Relaxed structures: Hg2ZnTe3

The outermost plane of Te on both faces of a (010) film of Hg2ZnTe3 was replaced by S or Se. The film has 12 atoms in its cell. They relaxed, at the in-plane lattice that an earlier step gave it.

A (010) film of Hg2ZnTe3, about 13 Å thick ({110} on the underlying cubic axes), relaxed in LDA:
12
Lattice="4.4372 0 0 0 6.3003 0 0 0 24.0421" pbc="T T F"
Te 2.219 1.703 6.367
Hg 0 0.334 7.154
Zn 2.219 3.039 8.566
Te 0 4.448 8.772
Te 2.219 1.583 10.752
Hg 0 6.218 10.962
Hg 2.219 3.068 13.08
Te 0 4.733 13.29
Te 2.219 1.298 15.27
Zn 0 6.189 15.476
Hg 2.219 3.484 16.888
Te 0 4.853 17.675

A (010) film of Hg2ZnTe3, about 13 Å thick ({110} on the underlying cubic axes), relaxed in r2SCAN+D3(BJ)-ATM:
12
Lattice="4.4372 0 0 0 6.3003 0 0 0 24.0421" pbc="T T F"
Te 2.219 1.74 6.152
Hg 0 0.329 7
Zn 2.219 3.038 8.41
Te 0 4.473 8.705
Te 2.219 1.572 10.66
Hg 0 6.174 11.017
Hg 2.219 3.023 13.025
Te 0 4.722 13.382
Te 2.219 1.323 15.337
Zn 0 6.188 15.632
Hg 2.219 3.479 17.042
Te 0 4.89 17.89

A (010) film of Hg2ZnTe3, about 13 Å thick ({110} on the underlying cubic axes), with S for the outermost Te, relaxed in LDA:
12
Lattice="4.4372 0 0 0 6.3003 0 0 0 24.3102" pbc="T T F"
S 2.219 1.598 6.955
Hg 0 0.547 7.428
Zn 2.219 3.012 8.73
Te 0 4.441 8.803
Te 2.219 1.56 10.93
Hg 0 6.167 11.03
Hg 2.219 3.017 13.28
Te 0 4.71 13.38
Te 2.219 1.291 15.508
Zn 0 6.162 15.58
Hg 2.219 3.697 16.882
S 0 4.748 17.355

A (010) film of Hg2ZnTe3, about 13 Å thick ({110} on the underlying cubic axes), with S for the outermost Te, relaxed in r2SCAN+D3(BJ)-ATM:
12
Lattice="4.4372 0 0 0 6.3003 0 0 0 24.3102" pbc="T T F"
S 2.219 1.638 6.741
Hg 0 0.531 7.243
Zn 2.219 3.005 8.58
Te 0 4.468 8.732
Te 2.219 1.56 10.845
Hg 0 6.123 11.068
Hg 2.219 2.973 13.243
Te 0 4.711 13.466
Te 2.219 1.318 15.579
Zn 0 6.156 15.73
Hg 2.219 3.681 17.068
S 0 4.788 17.569

A (010) film of Hg2ZnTe3, about 13 Å thick ({110} on the underlying cubic axes), with Se for the outermost Te, relaxed in LDA:
12
Lattice="4.4372 0 0 0 6.3003 0 0 0 24.3102" pbc="T T F"
Se 2.219 1.653 6.763
Hg 0 0.461 7.373
Zn 2.219 3.02 8.722
Te 0 4.443 8.845
Te 2.219 1.566 10.911
Hg 0 6.184 11.057
Hg 2.219 3.034 13.253
Te 0 4.716 13.399
Te 2.219 1.293 15.465
Zn 0 6.17 15.588
Hg 2.219 3.611 16.937
Se 0 4.803 17.548

A (010) film of Hg2ZnTe3, about 13 Å thick ({110} on the underlying cubic axes), with Se for the outermost Te, relaxed in r2SCAN+D3(BJ)-ATM:
12
Lattice="4.4372 0 0 0 6.3003 0 0 0 24.3102" pbc="T T F"
Se 2.219 1.691 6.551
Hg 0 0.448 7.201
Zn 2.219 3.016 8.568
Te 0 4.468 8.776
Te 2.219 1.563 10.823
Hg 0 6.141 11.101
Hg 2.219 2.99 13.209
Te 0 4.713 13.487
Te 2.219 1.318 15.534
Zn 0 6.166 15.743
Hg 2.219 3.598 17.109
Se 0 4.841 17.76
